Relaxed structures: SiO2

In SiO2, one Si atom in 8 was replaced by B, Ge or Ag. All runs used one cell of 24 atoms, in which the atoms and the lattice relaxed.

B substituting for Si in SiO2 (P42/mnm), 1 in 8, relaxed in r2SCAN (VASP):
24
Lattice="-4.2088 4.2438 0 -4.2166 -4.2512 0 4.2127 0.0037 5.2996" pbc="T T T"
Si -4.253 -0.043 0.002
O -2.929 1.26 0.011
O -1.32 -1.275 0.076
B -1.984 -1.281 1.322
O -3.31 -0.89 1.322
O -4.981 0.666 1.322
O -0.806 0.806 1.322
Si -2.127 2.105 1.322
O -3.38 3.409 1.322
O -1.32 -1.275 2.568
Si -4.253 -0.043 2.641
O -2.929 1.26 2.632
O -2.972 -3.028 2.742
Si 0.074 0.038 2.657
O -1.3 2.884 2.676
O -0.846 -3.456 3.948
Si -2.148 -2.195 3.916
O -3.431 -0.883 3.953
O 0.781 -0.879 3.99
O -0.842 0.791 3.995
Si -2.144 2.052 4.027
O -2.968 1.219 5.202
O -1.304 -1.363 5.267
Si -4.139 0.035 5.286

Ge substituting for Si in SiO2 (P42/mnm), 1 in 8, relaxed in r2SCAN (VASP):
{"group": "Immm", "cell": {"a": 5.948, "b": 5.971, "c": 10.794}, "sites": [["Ge", "2d", 0, 0.5, 0], ["O", "4g", 0, 0.1872, 0], ["O", "4h", 0, 0.1922, 0.5], ["O", "8l", 0, 0.194, 0.2491], ["O", "8m", 0.193, 0.5, 0.3759], ["O", "8m", 0.1992, 0.5, 0.1316], ["Si", "2b", 0, 0.5, 0.5], ["Si", "4i", 0, 0, 0.1258], ["Si", "4i", 0, 0, 0.3737], ["Si", "4j", 0, 0.5, 0.2524]]}

Ag substituting for Si in SiO2 (P42/mnm), 1 in 8, spin-polarized, relaxed in r2SCAN (VASP):
{"group": "Immm", "cell": {"a": 5.983, "b": 6.05, "c": 10.957}, "sites": [["Ag", "2d", 0, 0.5, 0], ["O", "4g", 0, 0.1734, 0], ["O", "4h", 0, 0.1895, 0.5], ["O", "8l", 0, 0.1936, 0.2482], ["O", "8m", 0.1913, 0.5, 0.3768], ["O", "8m", 0.2063, 0.5, 0.1426], ["Si", "2b", 0, 0.5, 0.5], ["Si", "4i", 0, 0, 0.128], ["Si", "4i", 0, 0, 0.3729], ["Si", "4j", 0, 0.5, 0.255]]}
